Relaxed structures: HfZr2N3

In HfZr2N3, one Hf atom in 4 was replaced by Na or Ti. All runs used one cell of 24 atoms, in which the atoms and the lattice relaxed.

Na substituting for Hf in HfZr2N3 (Pmmn), 1 in 4, relaxed in PBE (VASP):
24
Lattice="-3.2414 4.5799 0 -3.2414 -4.5799 0 3.2414 0 9.7136" pbc="T T T"
N -1.621 -2.281 0.822
Zr -4.862 0 0.835
Zr -1.621 0 0.766
N -1.621 2.281 0.822
Zr -3.241 -2.29 2.446
N -3.165 0 2.418
N -0.076 0 2.418
Zr -3.241 2.29 2.446
Na -4.862 0 4.047
Hf -1.621 0 4.04
N -1.621 -2.214 4.096
N -1.621 2.214 4.096
Hf 0 -2.29 5.64
Hf 0 2.29 5.64
N -3.17 0 5.679
N -0.071 0 5.679
N -1.621 -2.284 7.227
N -1.621 2.284 7.227
Zr -1.621 0 7.328
Zr 1.621 0 7.268
Zr 0 -2.29 8.904
N -3.241 0 8.907
N -0.001 0 8.907
Zr 0 2.29 8.904

Ti substituting for Hf in HfZr2N3 (Pmmn), 1 in 4, relaxed in PBE (VASP):
24
Lattice="-3.2168 4.5593 0 -3.2168 -4.5593 0 3.2168 0 9.686" pbc="T T T"
N -1.608 -2.282 0.818
Zr -4.825 0 0.842
Zr -1.608 0 0.808
N -1.608 2.282 0.818
Zr -3.217 -2.28 2.447
Zr -3.217 2.28 2.447
N -3.221 0 2.481
N 0.004 0 2.481
Ti -4.825 0 4.021
Hf -1.608 0 4.031
N -1.608 -2.275 4.082
N -1.608 2.275 4.082
Hf 0 -2.28 5.631
N -3.223 0 5.588
N 0.006 0 5.588
Hf 0 2.28 5.631
N -1.608 -2.282 7.204
Zr 1.608 0 7.239
N -1.608 2.282 7.204
Zr -1.608 0 7.275
Zr 0 -2.28 8.872
N -3.217 0 8.886
N 0 0 8.886
Zr 0 2.28 8.872
